Relaxed structures: Ge2N2O

One point defect at a time was put into Ge2N2O: O vacancy; Ge vacancy. The perfect cell has 30 atoms. Its lattice was held, and the atoms relaxed.

Ge2N2O (Cm), relaxed in PBEsol (VASP):
{"group": "Cm", "cell": {"a": 5.782, "b": 9.342, "c": 5.126, "beta": 90.0}, "sites": [["Ge", "4b", 0.1546, 0.1748, 0.7243], ["Ge", "4b", 0.3453, 0.3252, 0.2244], ["N", "4b", 0.1284, 0.2077, 0.3746], ["N", "4b", 0.3715, 0.2923, 0.8746], ["O", "2a", 0.2433, 0, 0.8094], ["O", "2a", 0.2568, 0.5, 0.3095]]}

A neutral O vacancy in Ge2N2O (Cm), 30-atom cell, relaxed in PBEsol (VASP):
29
Lattice="5.1257 2.8912 -4.6712 5.1257 2.8912 4.6712 5.1257 -5.7824 0" pbc="T T T"
Ge 8.848 -2.023 -2.989
Ge 6.222 1.997 -3
N 7.051 3.626 -2.77
N 7.046 -2.137 -2.743
N 4.487 2.177 -2.435
N 9.629 -0.697 -1.985
N 4.492 -0.712 -1.876
N 7.063 0.754 -1.941
Ge 11.421 -0.901 -1.65
Ge 8.858 0.943 -1.651
Ge 6.294 -0.886 -1.63
Ge 3.688 0.889 -1.336
O 4.232 -4.671 0
O 1.349 -1.437 0
O 6.769 -1.398 0
O 11.808 -1.43 0
O 9.288 1.43 0
Ge 3.688 0.889 1.336
Ge 6.294 -0.886 1.63
Ge 11.421 -0.901 1.65
Ge 8.858 0.943 1.651
N 4.492 -0.712 1.876
N 7.063 0.754 1.941
N 9.629 -0.697 1.985
N 4.487 2.177 2.435
N 7.046 -2.137 2.743
N 7.051 3.626 2.77
Ge 8.848 -2.023 2.989
Ge 6.222 1.997 3

A neutral Ge vacancy in Ge2N2O (Cm), 30-atom cell, spin-polarized, relaxed in PBEsol (VASP):
29
Lattice="5.1257 2.8912 -4.6712 5.1257 2.8912 4.6712 5.1257 -5.7824 0" pbc="T T T"
N 6.876 -2.039 -2.954
Ge 6.248 2.049 -3.047
N 4.421 2.169 -2.802
N 7.058 3.652 -2.725
N 4.496 -0.709 -1.958
N 9.559 -0.819 -1.863
N 7.032 0.799 -1.926
Ge 6.321 -0.876 -1.657
Ge 8.833 0.881 -1.664
Ge 11.388 -0.888 -1.641
Ge 3.71 0.925 -1.626
O 11.7 -1.487 -0.006
O 1.572 -1.386 0.005
O 6.741 -1.39 -0.011
O 9.292 1.329 -0.002
O 4.165 1.421 -0.003
O 4.379 -4.547 0.081
Ge 6.312 -0.895 1.639
Ge 11.416 -0.873 1.63
Ge 3.723 0.887 1.627
Ge 8.846 0.893 1.651
N 4.504 -0.759 1.924
N 9.604 -0.746 2.02
N 7.053 0.757 1.955
N 4.485 2.137 2.717
N 7.054 3.653 2.726
N 7.066 -2.146 2.757
Ge 6.269 2.017 3.042
Ge 8.856 -2.019 3.156
